Relaxed structures: Nb3In

In Nb3In, one In atom in 8 was replaced by Li, Ti or Ni. All runs used one cell of 32 atoms, in which the atoms and the lattice relaxed.

Nb3In (Pm-3n), relaxed in HISS:
{"group": "Pm-3n", "cell": {"a": 5.281}, "sites": [["In", "2a", 0, 0, 0], ["Nb", "6d", 0, 0.25, 0.5]]}

Li substituting for In in Nb3In (Pm-3n), 1 in 8, relaxed in r2SCAN:
{"group": "Im-3", "cell": {"a": 10.579}, "sites": [["In", "6b", 0, 0, 0.5], ["In", "8c", 0.25, 0.25, 0.25], ["Li", "2a", 0, 0, 0], ["Nb", "24g", 0, 0.1224, 0.2466], ["Nb", "24g", 0, 0.3734, 0.2508]]}

Li substituting for In in Nb3In (Pm-3n), 1 in 8, relaxed in PBEsol:
{"group": "Im-3", "cell": {"a": 10.487}, "sites": [["In", "6b", 0, 0, 0.5], ["In", "8c", 0.25, 0.25, 0.25], ["Li", "2a", 0, 0, 0], ["Nb", "24g", 0, 0.1227, 0.2461], ["Nb", "24g", 0, 0.3739, 0.2508]]}

Li substituting for In in Nb3In (Pm-3n), 1 in 8, relaxed in r2SCAN+rVV10:
{"group": "Im-3", "cell": {"a": 10.548}, "sites": [["In", "6b", 0, 0, 0.5], ["In", "8c", 0.25, 0.25, 0.25], ["Li", "2a", 0, 0, 0], ["Nb", "24g", 0, 0.1224, 0.2466], ["Nb", "24g", 0, 0.3735, 0.2509]]}

Li substituting for In in Nb3In (Pm-3n), 1 in 8, relaxed in HSE06:
{"group": "Im-3", "cell": {"a": 10.538}, "sites": [["In", "6b", 0, 0, 0.5], ["In", "8c", 0.25, 0.25, 0.25], ["Li", "2a", 0, 0, 0], ["Nb", "24g", 0, 0.1215, 0.2466], ["Nb", "24g", 0, 0.3727, 0.2512]]}

Li substituting for In in Nb3In (Pm-3n), 1 in 8, relaxed in HISS:
{"group": "Im-3", "cell": {"a": 10.526}, "sites": [["In", "6b", 0, 0, 0.5], ["In", "8c", 0.25, 0.25, 0.25], ["Li", "2a", 0, 0, 0], ["Nb", "24g", 0, 0.1206, 0.2473], ["Nb", "24g", 0, 0.3719, 0.2515]]}

Ti substituting for In in Nb3In (Pm-3n), 1 in 8, relaxed in r2SCAN:
{"group": "Im-3", "cell": {"a": 10.594}, "sites": [["In", "6b", 0, 0, 0.5], ["In", "8c", 0.25, 0.25, 0.25], ["Nb", "24g", 0, 0.1214, 0.2474], ["Nb", "24g", 0, 0.3754, 0.2501], ["Ti", "2a", 0, 0, 0]]}

Ti substituting for In in Nb3In (Pm-3n), 1 in 8, relaxed in PBEsol:
{"group": "Im-3", "cell": {"a": 10.502}, "sites": [["In", "6b", 0, 0, 0.5], ["In", "8c", 0.25, 0.25, 0.25], ["Nb", "24g", 0, 0.1217, 0.2471], ["Nb", "24g", 0, 0.3758, 0.25], ["Ti", "2a", 0, 0, 0]]}

Ti substituting for In in Nb3In (Pm-3n), 1 in 8, relaxed in r2SCAN+rVV10:
{"group": "Im-3", "cell": {"a": 10.562}, "sites": [["In", "6b", 0, 0, 0.5], ["In", "8c", 0.25, 0.25, 0.25], ["Nb", "24g", 0, 0.1215, 0.2475], ["Nb", "24g", 0, 0.3754, 0.2502], ["Ti", "2a", 0, 0, 0]]}

Ti substituting for In in Nb3In (Pm-3n), 1 in 8, relaxed in HSE06:
{"group": "Im-3", "cell": {"a": 10.551}, "sites": [["In", "6b", 0, 0, 0.5], ["In", "8c", 0.25, 0.25, 0.25], ["Nb", "24g", 0, 0.1193, 0.2483], ["Nb", "24g", 0, 0.3742, 0.251], ["Ti", "2a", 0, 0, 0]]}

Ti substituting for In in Nb3In (Pm-3n), 1 in 8, relaxed in HISS:
{"group": "Im-3", "cell": {"a": 10.536}, "sites": [["In", "6b", 0, 0, 0.5], ["In", "8c", 0.25, 0.25, 0.25], ["Nb", "24g", 0, 0.1189, 0.2486], ["Nb", "24g", 0, 0.3736, 0.2512], ["Ti", "2a", 0, 0, 0]]}

Ni substituting for In in Nb3In (Pm-3n), 1 in 8, relaxed in r2SCAN:
{"group": "Im-3", "cell": {"a": 10.557}, "sites": [["In", "6b", 0, 0, 0.5], ["In", "8c", 0.25, 0.25, 0.25], ["Nb", "24g", 0, 0.1202, 0.2434], ["Nb", "24g", 0, 0.3727, 0.2502], ["Ni", "2a", 0, 0, 0]]}

Ni substituting for In in Nb3In (Pm-3n), 1 in 8, relaxed in PBEsol:
{"group": "Im-3", "cell": {"a": 10.466}, "sites": [["In", "6b", 0, 0, 0.5], ["In", "8c", 0.25, 0.25, 0.25], ["Nb", "24g", 0, 0.1207, 0.2427], ["Nb", "24g", 0, 0.3736, 0.2503], ["Ni", "2a", 0, 0, 0]]}

Ni substituting for In in Nb3In (Pm-3n), 1 in 8, relaxed in r2SCAN+rVV10:
{"group": "Im-3", "cell": {"a": 10.525}, "sites": [["In", "6b", 0, 0, 0.5], ["In", "8c", 0.25, 0.25, 0.25], ["Nb", "24g", 0, 0.1202, 0.2436], ["Nb", "24g", 0, 0.3728, 0.2502], ["Ni", "2a", 0, 0, 0]]}

Ni substituting for In in Nb3In (Pm-3n), 1 in 8, relaxed in HSE06:
{"group": "Im-3", "cell": {"a": 10.52}, "sites": [["In", "6b", 0, 0, 0.5], ["In", "8c", 0.25, 0.25, 0.25], ["Nb", "24g", 0, 0.1187, 0.2449], ["Nb", "24g", 0, 0.3711, 0.2501], ["Ni", "2a", 0, 0, 0]]}

Ni substituting for In in Nb3In (Pm-3n), 1 in 8, relaxed in HISS:
{"group": "Im-3", "cell": {"a": 10.51}, "sites": [["In", "6b", 0, 0, 0.5], ["In", "8c", 0.25, 0.25, 0.25], ["Nb", "24g", 0, 0.118, 0.2461], ["Nb", "24g", 0, 0.3702, 0.2496], ["Ni", "2a", 0, 0, 0]]}
